Relaxed structures: PtPdSi2

Films of PtPdSi2 with (010) faces were cut to different thicknesses. Each has the bulk's composition, and bare surfaces. Indices refer to the conventional cell of the ordered crystal (Pmc21). The in-plane lattice was held at the bulk's, and all atoms relaxed.

The (010) surface of PtPdSi2 (Pmc21), 12.1 Å film, relaxed in PBE (VASP):
16
Lattice="5.6288 0 0 0 3.5573 0 0 0 24.3881" pbc="T T F"
Pt 3.046 0 6.732
Si 4.583 1.779 7.101
Si 0.904 0 7.813
Pd 2.787 1.779 8.921
Pd 5.612 1.779 9.433
Si 3.835 0 10.197
Si 1.761 1.779 11.149
Pt 5.617 0 11.825
Pt 2.802 0 12.563
Si 4.575 1.779 13.239
Si 1.02 0 14.191
Pd 2.798 1.779 14.955
Pd 5.602 1.779 15.467
Si 3.718 0 16.576
Si 1.768 1.779 17.287
Pt 0.231 0 17.656
